Relaxed structures: InAl3O6

In InAl3O6, a fraction x of the In atoms was replaced by Y. Every composition used one cell of 20 atoms with 2 of these sites, and the atoms and the lattice relaxed.

YAl3O6 (Cm), relaxed in PBE:
{"group": "Cm", "cell": {"a": 12.453, "b": 3.139, "c": 5.92, "beta": 101.59}, "sites": [["Al", "2a", 0.0864, 0, 0.7964], ["Al", "2a", 0.3507, 0, 0.6908], ["Al", "2a", 0.3986, 0.5, 0.1915], ["O", "2a", 0.0116, 0.5, 0.7316], ["O", "2a", 0.1576, 0, 0.083], ["O", "2a", 0.1857, 0, 0.6127], ["O", "2a", 0.3372, 0.5, 0.4465], ["O", "2a", 0.3533, 0.5, 0.8837], ["O", "2a", 0.4691, 0, 0.2323], ["Y", "2a", 0.1499, 0.5, 0.3315]]}
